Trigonal Hg4ZnSeTe4 from first principles

The starting structure is that of Hg4ZnTe5 (R3m), with 1/5 of the Te replaced by Se in one ordered arrangement.

PBEsol: plane-wave DFT, gave the structure
PET-OMat-S: machine-learned potential, relaxed for itself

Computing times, on virtual CPUs of a shared Intel Xeon (Granite Rapids) server
Method | k-points | One run
PBEsol | 6×6×6 | 2.2 min on 2 CPUs
r2SCAN | 6×6×6 | 4.1 min on 1 CPU
PET-OMat-S | n/a | under 1 s on 1 CPU
One run is the wall time to compute the 10-atom cell from scratch, at fixed geometry with those k-points, plus any analysis of its bands, orbitals and charges, which differs between methods.

The crystal is trigonal (R3m). Its primitive cell in JSON:
{"lattice_angstrom": [[2.245, 3.8884, 0.0], [-2.245, 3.8884, 0.0], [0.0, -2.5923, 18.3334]], "species": ["Zn", "Se", "Te", "Te", "Te", "Te", "Hg", "Hg", "Hg", "Hg"], "fractional": [[0.4005, 0.4005, 0.2014], [0.5497, 0.5497, 0.6492], [0.9498, 0.9498, 0.8495], [0.1508, 0.1508, 0.4524], [0.7475, 0.7475, 0.2426], [0.3527, 0.3527, 0.058], [0.0005, 0.0005, 0.0016], [0.5978, 0.5978, 0.7934], [0.2021, 0.2021, 0.6062], [0.7986, 0.7986, 0.3957]]}

Zn has 4 Te at 2.63 to 2.70 Å.

Formation energy (eV/atom): PBEsol gives −0.191, PET-OMat-S gives −0.214
Volume per atom (Å³): PBEsol gives 32.01, PET-OMat-S gives 34.21
Bulk modulus (GPa): PET-OMat-S gives 36

It has no band gap in PBEsol.

At 0 K, PET-OMat-S finds no imaginary vibration in a supercell of 40 atoms.